Relaxed structures: BeCo2Si

Films of BeCo2Si with (110) faces were cut to different thicknesses. Each has the bulk's composition, and bare surfaces. Indices refer to the conventional cell of the ordered crystal (Fm-3m). The in-plane lattice was held at the bulk's, and all atoms relaxed.

The (110) surface of BeCo2Si (Fm-3m), 9.4 Å film, relaxed in PBEsol (VASP):
20
Lattice="3.7521 0 0 0 5.3063 0 0 0 20.5302" pbc="T T F"
Si 1.876 2.653 6.427
Be 1.876 0 6.491
Co 0 1.337 6.579
Co 0 3.969 6.579
Si 0 0 8.375
Co 1.876 1.335 8.408
Be 0 2.653 8.379
Co 1.876 3.972 8.408
Be 1.876 0 10.265
Co 0 1.322 10.265
Si 1.876 2.653 10.265
Co 0 3.984 10.265
Co 1.876 1.335 12.122
Co 1.876 3.972 12.122
Si 0 0 12.155
Be 0 2.653 12.152
Be 1.876 0 14.039
Co 0 1.337 13.951
Co 0 3.969 13.951
Si 1.876 2.653 14.103
